Relaxed structures: Sr3Mg4Au4

In Sr3Mg4Au4, one Au atom in 12 (9-fold site) was replaced by Li, Ni or Pt. All runs used one cell of 33 atoms, in which the atoms and the lattice relaxed.

Sr3Mg4Au4 (Immm), relaxed in BEEF-vdW (VASP):
{"group": "Immm", "cell": {"a": 4.418, "b": 8.399, "c": 15.576}, "sites": [["Au", "4h", 0, 0.2074, 0.5], ["Au", "4i", 0, 0, 0.2263], ["Mg", "8l", 0, 0.3082, 0.3225], ["Sr", "2a", 0, 0, 0], ["Sr", "4j", 0, 0.5, 0.1179]]}

Li substituting for Au (9-fold site) in Sr3Mg4Au4 (Immm), 1 in 12, relaxed in r2SCAN (our DFT code):
{"group": "Imm2", "cell": {"a": 8.315, "b": 13.082, "c": 15.375}, "sites": [["Au", "2b", 0, 0.5, 0.2264], ["Au", "4c", 0.2051, 0.5, 0.5008], ["Au", "4d", 0, 0.1662, 0.7727], ["Au", "4d", 0, 0.1687, 0.2254], ["Au", "8e", 0.2065, 0.1663, 0.4994], ["Li", "2b", 0, 0.5, 0.7854], ["Mg", "4c", 0.1859, 0, 0.1746], ["Mg", "4c", 0.1899, 0, 0.8225], ["Mg", "8e", 0.1914, 0.3343, 0.1773], ["Mg", "8e", 0.1983, 0.3256, 0.8225], ["Sr", "2a", 0, 0, 0.3805], ["Sr", "2a", 0, 0, 0.6162], ["Sr", "2b", 0, 0.5, 0.0072], ["Sr", "4d", 0, 0.1676, 0.999], ["Sr", "4d", 0, 0.3301, 0.6151], ["Sr", "4d", 0, 0.3367, 0.3836]]}

Li substituting for Au (9-fold site) in Sr3Mg4Au4 (Immm), 1 in 12, relaxed in PBEsol (our DFT code):
{"group": "Imm2", "cell": {"a": 8.181, "b": 13.077, "c": 15.231}, "sites": [["Au", "2a", 0, 0, 0.2262], ["Au", "4c", 0.1967, 0, 0.5008], ["Au", "4d", 0, 0.3316, 0.2244], ["Au", "4d", 0, 0.334, 0.7733], ["Au", "8e", 0.1988, 0.3339, 0.4995], ["Li", "2a", 0, 0, 0.785], ["Mg", "4c", 0.1874, 0.5, 0.1732], ["Mg", "4c", 0.1914, 0.5, 0.8241], ["Mg", "8e", 0.1926, 0.1657, 0.1761], ["Mg", "8e", 0.1985, 0.1738, 0.8238], ["Sr", "2a", 0, 0, 0.0074], ["Sr", "2b", 0, 0.5, 0.3797], ["Sr", "2b", 0, 0.5, 0.6171], ["Sr", "4d", 0, 0.1639, 0.3828], ["Sr", "4d", 0, 0.17, 0.6159], ["Sr", "4d", 0, 0.3326, 0.999]]}

Li substituting for Au (9-fold site) in Sr3Mg4Au4 (Immm), 1 in 12, relaxed in BEEF-vdW (VASP):
{"group": "Imm2", "cell": {"a": 8.437, "b": 13.283, "c": 15.604}, "sites": [["Au", "2b", 0, 0.5, 0.2267], ["Au", "4c", 0.2073, 0.5, 0.5004], ["Au", "4d", 0, 0.1659, 0.7724], ["Au", "4d", 0, 0.1685, 0.2255], ["Au", "8e", 0.208, 0.1666, 0.4997], ["Li", "2b", 0, 0.5, 0.7825], ["Mg", "4c", 0.1889, 0, 0.1762], ["Mg", "4c", 0.1907, 0, 0.8226], ["Mg", "8e", 0.1918, 0.3341, 0.1774], ["Mg", "8e", 0.1949, 0.3289, 0.8223], ["Sr", "2a", 0, 0, 0.3799], ["Sr", "2a", 0, 0, 0.6171], ["Sr", "2b", 0, 0.5, 0.0056], ["Sr", "4d", 0, 0.167, 0.9992], ["Sr", "4d", 0, 0.3315, 0.6166], ["Sr", "4d", 0, 0.3354, 0.3823]]}

Ni substituting for Au (9-fold site) in Sr3Mg4Au4 (Immm), 1 in 12, relaxed in r2SCAN (our DFT code):
{"group": "Imm2", "cell": {"a": 8.268, "b": 12.948, "c": 15.293}, "sites": [["Au", "2b", 0, 0.5, 0.2261], ["Au", "4c", 0.2053, 0.5, 0.4991], ["Au", "4d", 0, 0.1658, 0.2251], ["Au", "4d", 0, 0.1683, 0.7749], ["Au", "8e", 0.2056, 0.1664, 0.5005], ["Mg", "4c", 0.1919, 0, 0.8222], ["Mg", "4c", 0.1965, 0, 0.1791], ["Mg", "8e", 0.1867, 0.3411, 0.8216], ["Mg", "8e", 0.1924, 0.3324, 0.1782], ["Ni", "2b", 0, 0.5, 0.7705], ["Sr", "2a", 0, 0, 0.3833], ["Sr", "2a", 0, 0, 0.6178], ["Sr", "2b", 0, 0.5, 0.9983], ["Sr", "4d", 0, 0.1668, 0.9994], ["Sr", "4d", 0, 0.3309, 0.3828], ["Sr", "4d", 0, 0.3366, 0.6188]]}

Ni substituting for Au (9-fold site) in Sr3Mg4Au4 (Immm), 1 in 12, relaxed in PBEsol (our DFT code):
{"group": "Imm2", "cell": {"a": 8.152, "b": 12.918, "c": 15.154}, "sites": [["Au", "2b", 0, 0.5, 0.2256], ["Au", "4c", 0.1981, 0.5, 0.4993], ["Au", "4d", 0, 0.1657, 0.2248], ["Au", "4d", 0, 0.1684, 0.7756], ["Au", "8e", 0.199, 0.1664, 0.5003], ["Mg", "4c", 0.1931, 0, 0.8236], ["Mg", "4c", 0.1979, 0, 0.1779], ["Mg", "8e", 0.1878, 0.3412, 0.8229], ["Mg", "8e", 0.1935, 0.3325, 0.1768], ["Ni", "2b", 0, 0.5, 0.7703], ["Sr", "2a", 0, 0, 0.3828], ["Sr", "2a", 0, 0, 0.6185], ["Sr", "2b", 0, 0.5, 0.998], ["Sr", "4d", 0, 0.1667, 0.9995], ["Sr", "4d", 0, 0.3308, 0.3822], ["Sr", "4d", 0, 0.3364, 0.6194]]}

Ni substituting for Au (9-fold site) in Sr3Mg4Au4 (Immm), 1 in 12, relaxed in BEEF-vdW (VASP):
{"group": "Imm2", "cell": {"a": 8.407, "b": 13.144, "c": 15.535}, "sites": [["Au", "2b", 0, 0.5, 0.2265], ["Au", "4c", 0.2079, 0.5, 0.4991], ["Au", "4d", 0, 0.1656, 0.2255], ["Au", "4d", 0, 0.1684, 0.7746], ["Au", "8e", 0.2079, 0.1664, 0.5004], ["Mg", "4c", 0.1921, 0, 0.8223], ["Mg", "4c", 0.1983, 0, 0.1798], ["Mg", "8e", 0.1856, 0.3424, 0.8217], ["Mg", "8e", 0.1925, 0.3323, 0.178], ["Ni", "2b", 0, 0.5, 0.7695], ["Sr", "2a", 0, 0, 0.3827], ["Sr", "2a", 0, 0, 0.6186], ["Sr", "2b", 0, 0.5, 0.9973], ["Sr", "4d", 0, 0.1667, 0.9997], ["Sr", "4d", 0, 0.3306, 0.382], ["Sr", "4d", 0, 0.3372, 0.6196]]}

Pt substituting for Au (9-fold site) in Sr3Mg4Au4 (Immm), 1 in 12, relaxed in r2SCAN (our DFT code):
{"group": "Imm2", "cell": {"a": 8.253, "b": 13.001, "c": 15.292}, "sites": [["Au", "2a", 0, 0, 0.2255], ["Au", "4c", 0.2056, 0, 0.4992], ["Au", "4d", 0, 0.3328, 0.7748], ["Au", "4d", 0, 0.3339, 0.2252], ["Au", "8e", 0.2044, 0.3331, 0.5003], ["Mg", "4c", 0.1923, 0.5, 0.822], ["Mg", "4c", 0.1971, 0.5, 0.18], ["Mg", "8e", 0.1882, 0.1619, 0.8221], ["Mg", "8e", 0.1921, 0.167, 0.1777], ["Pt", "2a", 0, 0, 0.7725], ["Sr", "2a", 0, 0, 0.9958], ["Sr", "2b", 0, 0.5, 0.3831], ["Sr", "2b", 0, 0.5, 0.6174], ["Sr", "4d", 0, 0.1636, 0.6189], ["Sr", "4d", 0, 0.1682, 0.3827], ["Sr", "4d", 0, 0.3336, 0.0001]]}

Pt substituting for Au (9-fold site) in Sr3Mg4Au4 (Immm), 1 in 12, relaxed in PBEsol (our DFT code):
{"group": "Imm2", "cell": {"a": 8.137, "b": 12.98, "c": 15.152}, "sites": [["Au", "2a", 0, 0, 0.7752], ["Au", "4c", 0.1986, 0, 0.5006], ["Au", "4d", 0, 0.3328, 0.2247], ["Au", "4d", 0, 0.3338, 0.7751], ["Au", "8e", 0.1972, 0.333, 0.4998], ["Mg", "4c", 0.1934, 0.5, 0.1766], ["Mg", "4c", 0.198, 0.5, 0.8213], ["Mg", "8e", 0.1897, 0.1622, 0.1766], ["Mg", "8e", 0.1933, 0.167, 0.8238], ["Pt", "2a", 0, 0, 0.227], ["Sr", "2a", 0, 0, 0.0045], ["Sr", "2b", 0, 0.5, 0.3819], ["Sr", "2b", 0, 0.5, 0.6175], ["Sr", "4d", 0, 0.1637, 0.3803], ["Sr", "4d", 0, 0.1679, 0.618], ["Sr", "4d", 0, 0.3336, 0.9999]]}

Pt substituting for Au (9-fold site) in Sr3Mg4Au4 (Immm), 1 in 12, relaxed in BEEF-vdW (VASP):
{"group": "Imm2", "cell": {"a": 8.394, "b": 13.194, "c": 15.54}, "sites": [["Au", "2b", 0, 0.5, 0.7741], ["Au", "4c", 0.2082, 0.5, 0.5007], ["Au", "4d", 0, 0.1658, 0.7743], ["Au", "4d", 0, 0.1673, 0.2256], ["Au", "8e", 0.2074, 0.1668, 0.4998], ["Mg", "4c", 0.1924, 0, 0.1779], ["Mg", "4c", 0.1982, 0, 0.8197], ["Mg", "8e", 0.1879, 0.3386, 0.1779], ["Mg", "8e", 0.1922, 0.3328, 0.8225], ["Pt", "2b", 0, 0.5, 0.2284], ["Sr", "2a", 0, 0, 0.3819], ["Sr", "2a", 0, 0, 0.6174], ["Sr", "2b", 0, 0.5, 0.0048], ["Sr", "4d", 0, 0.1664, 0.9997], ["Sr", "4d", 0, 0.3316, 0.618], ["Sr", "4d", 0, 0.3365, 0.3805]]}
